Crystal record: CsLaTa2O6 (Fm-3m)

CsLaTa2O6 was derived from KLaTa2O6 (Fm-3m; itself made from KLaNb2O6 by substitution) by replacing K by Cs.

Method
r2SCAN: meta-GGA DFT (VASP), gave the structure
PBEsol: plane-wave DFT (VASP), relaxed for itself
MACE-MPA-0: machine-learned potential, relaxed for itself

Computing times, on virtual CPUs of a shared Intel Xeon server
Method | k-points | One run
r2SCAN (VASP) | 7×7×7 | not given
r2SCAN (GPAW) | 7×7×7 | 9 min on 8 CPUs
PBEsol (VASP) | 7×7×7 | not given
SCAN (VASP) | 7×7×7 | not given
MACE-MPA-0 | n/a | under 1 s on 1 CPU
One run is the wall time to compute the 10-atom cell from scratch, at fixed geometry with those k-points, plus any analysis of its bands, orbitals and charges, which differs between methods.

A machine-learned potential finds that this structure, once disturbed, distorts and gains at least 8 meV per atom. The density of states is a broadened average over interpolated bands, and can be 20% or more from the value at the Fermi level itself. The k-mesh alone can make changes of about 3% in the density of states, so its trend here is hardly resolved.

Structure
The crystal is cubic (Fm-3m). Its primitive cell in JSON:
{"lattice_angstrom": [[0.0, 4.0834, 4.0834], [4.0834, 0.0, 4.0834], [4.0834, 4.0834, 0.0]], "species": ["O", "O", "O", "O", "O", "O", "Cs", "La", "Ta", "Ta"], "fractional": [[0.5, 0.5, 0.0], [0.0, 0.0, 0.5], [0.0, 0.5, 0.5], [0.5, 0.0, 0.0], [0.5, 0.0, 0.5], [0.0, 0.5, 0.0], [0.0, 0.0, 0.0], [0.5, 0.5, 0.5], [0.25, 0.25, 0.25], [0.75, 0.75, 0.75]]}

Properties
Formation energy (eV/atom): r2SCAN gives −2.895, PBEsol gives −2.754, MACE-MPA-0 gives −2.732
Volume per atom (Å³): r2SCAN gives 13.62, PBEsol gives 13.40, MACE-MPA-0 gives 13.79
Bulk modulus (GPa): PBEsol gives 204, MACE-MPA-0 gives 179
Density of states at E_F (states/eV per atom): r2SCAN gives 0.30, PBEsol gives 0.29

It has no band gap in r2SCAN, and the states at the Fermi level are mainly Ta d and La f.

Stability
At 0 K, PBEsol finds it unstable, with imaginary vibration at the zone centre (down to 50i cm⁻¹).